Relaxed structures: InGa2Te4

One point defect at a time was put into InGa2Te4: Ga vacancy; Ga-on-In antisite; Te vacancy. The perfect cell has 35 atoms. Its lattice was held, and the atoms relaxed.

InGa2Te4 (I-4), relaxed in PBEsol (our DFT code):
{"group": "I-4", "cell": {"a": 6.101, "c": 11.934}, "sites": [["Ga", "2c", 0, 0.5, 0.25], ["Ga", "2d", 0, 0.5, 0.75], ["In", "2a", 0, 0, 0], ["Te", "8g", 0.2127, 0.2128, 0.6169]]}

A neutral Ga vacancy in InGa2Te4 (I-4), 35-atom cell, relaxed in PBEsol (our DFT code):
{"group": "I-4", "cell": {"a": 13.643, "c": 11.934}, "sites": [["Ga", "2d", 0, 0.5, 0.75], ["Ga", "8g", 0.097, 0.7971, 0.2574], ["Ga", "8g", 0.1007, 0.801, 0.7514], ["In", "2b", 0, 0, 0.5], ["In", "8g", 0.1059, 0.3059, 0.0051], ["Te", "8g", 0.0321, 0.6474, 0.3673], ["Te", "8g", 0.0414, 0.1331, 0.118], ["Te", "8g", 0.0566, 0.1707, 0.6175], ["Te", "8g", 0.0672, 0.6455, 0.8844], ["Te", "8g", 0.2313, 0.2591, 0.3788]]}

A neutral Ga vacancy in InGa2Te4 (I-4), 35-atom cell, relaxed in r2SCAN (VASP) (doubtful: this method may have relaxed the cell to another structure than the given one):
{"group": "I-4", "cell": {"a": 14.252, "c": 11.734}, "sites": [["Ga", "2d", 0, 0.5, 0.75], ["Ga", "8g", 0.0999, 0.8007, 0.257], ["Ga", "8g", 0.102, 0.8011, 0.7548], ["In", "2b", 0, 0, 0.5], ["In", "8g", 0.1047, 0.3063, 0.0064], ["Te", "8g", 0.0389, 0.6581, 0.37], ["Te", "8g", 0.0427, 0.1401, 0.1205], ["Te", "8g", 0.0511, 0.1637, 0.6216], ["Te", "8g", 0.0602, 0.6472, 0.8809], ["Te", "8g", 0.2401, 0.2556, 0.3745]]}

A neutral Ga-on-In antisite in InGa2Te4 (I-4), 35-atom cell, relaxed in PBEsol (our DFT code):
{"group": "I-4", "cell": {"a": 13.643, "c": 11.934}, "sites": [["Ga", "2a", 0, 0, 0], ["Ga", "2c", 0, 0.5, 0.25], ["Ga", "2d", 0, 0.5, 0.75], ["Ga", "8g", 0.0981, 0.8013, 0.7544], ["Ga", "8g", 0.0993, 0.8013, 0.2456], ["In", "8g", 0.0978, 0.3005, 0.5012], ["Te", "8g", 0.0256, 0.6554, 0.8846], ["Te", "8g", 0.043, 0.1275, 0.6178], ["Te", "8g", 0.0545, 0.1624, 0.1071], ["Te", "8g", 0.0729, 0.6431, 0.3801], ["Te", "8g", 0.2318, 0.2593, 0.8821]]}

A neutral Te vacancy in InGa2Te4 (I-4), 35-atom cell, relaxed in PBEsol (our DFT code):
34
Lattice="-3.0507 -9.1521 -5.967 3.0507 9.1521 -5.967 9.1521 -3.0507 -5.967" pbc="T T T"
Ga 6.099 -3.049 -14.96
Ga 9.205 -0.016 -14.959
Te 7.895 -1.759 -13.379
Te 4.426 -4.403 -13.345
Te 10.506 1.679 -13.319
In 6.137 -6.202 -11.982
In 6.053 -12.126 -11.888
In 6.132 -0.092 -11.884
Te 4.376 -7.858 -10.513
Te 7.856 -4.478 -10.528
Te 4.392 -1.763 -10.494
Te 1.742 1.732 -10.53
Te 7.821 1.71 -10.52
Te 10.494 4.414 -10.507
Te 1.717 -4.392 -10.435
Ga 6.063 -3.165 -8.99
Ga 3.106 -6.075 -8.946
Ga 9.2 0.002 -8.949
Ga 6.068 3.032 -8.916
Ga 0.397 -2.49 -8.611
Ga 2.542 -0.397 -8.632
Te -1.275 -4.686 -7.545
Te 7.402 -1.372 -7.491
Te 4.721 1.273 -7.481
Te 1.407 -7.466 -7.358
Te 4.681 -4.708 -7.327
Te 4.732 7.469 -7.348
In 2.575 -2.575 -6.467
In 3.174 3.022 -5.97
Te 1.449 -4.728 -4.564
Te 4.712 -1.419 -4.553
Te 1.404 1.298 -4.553
Ga 0.061 -3.144 -2.978
Ga 3.123 -0.041 -2.966

A neutral Te vacancy in InGa2Te4 (I-4), 35-atom cell, relaxed in r2SCAN (VASP) (doubtful: this method may have relaxed the cell to another structure than the given one):
34
Lattice="-3.1869 -9.5606 -5.8668 3.1869 9.5606 -5.8668 9.5606 -3.1869 -5.8668" pbc="T T T"
Ga 6.333 -3.12 -14.74
Ga 9.59 0.012 -14.663
Te 4.689 -4.644 -13.18
Te 8.113 -1.719 -13.173
Te 11.078 1.687 -13.108
In 6.372 -6.485 -11.819
In 6.323 -12.659 -11.665
In 6.348 -0.075 -11.673
Te 8.146 -4.782 -10.381
Te 4.644 -8.142 -10.291
Te 4.682 -1.81 -10.261
Te 8.086 1.714 -10.339
Te 1.683 1.791 -10.277
Te 10.961 4.754 -10.295
Te 1.773 -4.686 -10.177
Ga 6.368 -3.344 -8.885
Ga 9.552 -0.048 -8.863
Ga 3.276 -6.362 -8.774
Ga 6.359 3.233 -8.817
Ga 0.267 -2.822 -8.351
Ga 2.867 -0.284 -8.358
Te -1.52 -4.989 -7.408
Te 7.801 -1.538 -7.433
Te 1.517 -7.849 -7.268
Te 4.949 -4.94 -7.261
Te 5.014 1.495 -7.341
Te 4.863 7.894 -7.259
In 2.797 -2.795 -6.482
In 3.355 3.176 -5.854
Te 1.571 -4.845 -4.486
Te 4.825 -1.508 -4.475
Te 1.553 1.423 -4.489
Ga 0.069 -3.275 -2.935
Ga 3.251 -0.034 -2.918
